Tetragonal CaMnSe2 from first principles

CaMnSe2 was modelled from CaMnO2 (Fd-3m) by replacing O by Se.

How was it computed?
Our DFT code relaxed the cell in PBE, with our DFT code's soft PAW datasets, plane waves to 420 eV, Gaussian smearing of 0.02 eV. That geometry also served for the hybrid HSE06 (our DFT code) and r2SCAN (our DFT code).

Computing times, on virtual CPUs of a shared Intel Xeon (Granite Rapids) server
Method | k-points | One run
PBE (our DFT code) | 4×4×4 | 83 s on 2 CPUs
r2SCAN (our DFT code) | 4×4×4 | 2 min on 4 CPUs
HSE06 (our DFT code) | 2×2×2 | 8.5 min on 2 CPUs
One run is the wall time to compute the 16-atom cell from scratch, at fixed geometry with those k-points, plus any analysis of its bands, orbitals and charges, which differs between methods.

The relaxed crystal lies within 0.1 Å of the higher symmetry Fd-3m. In a test of crystals so near a higher symmetry, about one in twenty had stopped over 1 meV per atom short of its minimum. The formation energy's elemental references include antiferromagnetic fcc Mn. Bulk CaMnSe2 was computed with one antiparallel order, which can lower its symmetry. At its relaxed geometry under PBE, the parallel order ends about 25 meV per magnetic atom higher, and no other order was tried.

Where are the atoms?
The crystal is tetragonal (I41/amd). Its primitive cell in fractional coordinates:
a, b, c = 8.038, 8.058, 8.058 Å; α, β, γ = 59.84°, 60.08°, 60.08°
Se 0.3848 0.3826 0.3826
Se 0.8499 0.3826 0.3826
Se 0.3826 0.8499 0.3848
Se 0.3826 0.3848 0.8499
Se 0.4001 0.8674 0.8674
Se 0.8652 0.8674 0.8674
Se 0.8674 0.8652 0.4001
Se 0.8674 0.4001 0.8652
Ca 0.125 0.125 0.125
Ca 0.125 0.125 0.625
Ca 0.125 0.625 0.125
Ca 0.625 0.125 0.125
Mn 0.625 0.625 0.125
Mn 0.625 0.125 0.625
Mn 0.125 0.625 0.625
Mn 0.625 0.625 0.625

What does the calculation predict?
Property | Method and value
Band gap (eV) | PBE gives 0.90, HSE06 gives 2.57, r2SCAN gives 1.70
Formation energy (eV/atom) | PBE gives −1.164
Volume per atom (Å³) | PBE gives 23.07
Bulk modulus (GPa) | PBE gives 56

In PBE the gap is indirect; the valence edge is mainly Mn d and Se p; the conduction edge is mainly Mn d. Local-orbital LDA in the program CP2K disagrees on the volume per atom, giving 21.35 Å³.

What is known of its stability?
At 0 K, PBE finds no imaginary vibration at the zone centre.